Crystal record: CsCN (Pmmn)

This crystal was derived from KCN (Pmmn) by replacing K by Cs.

How was it computed?
VASP relaxed the cell in PBEsol, with PBE PAW potentials (C, N, Cs_sv), a 520 eV cutoff, Gaussian smearing of 0.02 eV. A copy was also relaxed with the hybrid HSE06 (our DFT code) and the machine-learned potential MACE-MPA-0.

Computing times, on virtual CPUs of a shared AMD EPYC server
Method | k-points | One run
PBEsol (VASP) | 6×4×5 | not given
r2SCAN (our DFT code) | 6×4×5 | 18 s on 1 CPU
DD-r2SCANH (our DFT code) | 4×3×3 | 61 s on 1 CPU
HSE06 (our DFT code) | 4×3×3 | 31 s on 1 CPU
MACE-MPA-0 | n/a | under 1 s on 1 CPU
One run is the wall time to compute the 6-atom cell from scratch, at fixed geometry with those k-points, plus any analysis of its bands, orbitals and charges, which differs between methods. One run of DD-r2SCANH (our DFT code) leaves out the run for its permittivity. Semilocal runs correct the energies, forces and stresses of HSE06 (our DFT code) for a coarse k-mesh, and a single run's time leaves them out.

The formation energy's elemental references include diamond-cubic C. The HSE06 k-mesh is coarse, which can put its gap about 0.05 eV off.

Where are the atoms?
The crystal is orthorhombic (Pmmn). Its primitive cell in extended XYZ format, in Å:
6
Lattice="4.7168 0 0 0 6.7778 0 0 0 5.6741" pbc="T T T"
C 2.358 0 1.945
C 0 3.389 3.73
N 2.358 0 0.764
N 0 3.389 4.91
Cs 2.358 3.389 1.347
Cs 0 0 4.327

Cs has 4 C at 3.35 to 3.44 and 4 N at 3.17 to 3.44 Å.

What is known of its stability?
At 0 K, PBEsol finds almost no stiffness against one strain, though vdW-DF3-opt1 in the program Quantum ESPRESSO finds no imaginary vibration at the zone centre.

What does the calculation predict?
Property | PBEsol | HSE06 | MACE-MPA-0
Band gap (eV) | 4.75 | 6.48 | n/a
Formation energy (eV/atom) | −0.241 | −0.301 | −0.344
Volume per atom (Å³) | 30.23 | 31.93 | 31.44
Bulk modulus (GPa) | n/a | 12 | n/a
Harmonic-mean electron mass (m_e) | n/a | 0.915 | n/a

In PBEsol the gap is indirect; the valence edge is mainly C p and N p; the conduction edge is mainly Cs d and C p. The hybrid DD-r2SCANH in our DFT code disagrees on the band gap, giving 9.18 eV. LDA in our DFT code disagrees on the volume per atom, giving 27.94 Å³.